Co8GeSi7 (R3)

The starting structure is that of CoSi (P2_13), with 1/8 of the Si replaced by Ge in one ordered arrangement.

Method
PBE: plane-wave DFT (VASP), gave the structure
PET-OMat-S: machine-learned potential, relaxed for itself

Computing times, on virtual CPUs of a shared server
Method | k-points | One run
PBE (VASP) | 5×5×5 | 2 min on 6 CPUs
mBJ (VASP) | 5×5×5 | 9 min on 8 CPUs
PET-OMat-S | n/a | under 1 s on 1 CPU
One run is the wall time to compute the 16-atom cell from scratch, at fixed geometry with those k-points, plus any analysis of its bands, orbitals and charges, which differs between methods.

The properties listed below are for a state with no moment on Co.

Structure
data_Co8GeSi7
_symmetry_space_group_name_H-M 'R3'
_symmetry_Int_Tables_number 146
_cell_length_a 6.293
_cell_length_b 6.293
_cell_length_c 15.477
_cell_angle_alpha 90
_cell_angle_beta 90
_cell_angle_gamma 120
loop_
_atom_site_label
_atom_site_fract_x
_atom_site_fract_y
_atom_site_fract_z
Si1 0.6243 0.0635 0.1397
Si2 0.2702 0.2262 0.3077
Si3 0 0 0.0782
Co1 0.4003 0.0938 0.0255
Co2 0.021 0.2579 0.1903
Co3 0 0 0.9276
Co4 0 0 0.4261
Ge1 0 0 0.5785

Properties
Formation energy (eV/atom): PBE gives −0.551, PET-OMat-S gives −0.552
Bulk modulus (GPa): PET-OMat-S gives 209

Stability
At 0 K, PET-OMat-S finds no imaginary vibration at the zone centre.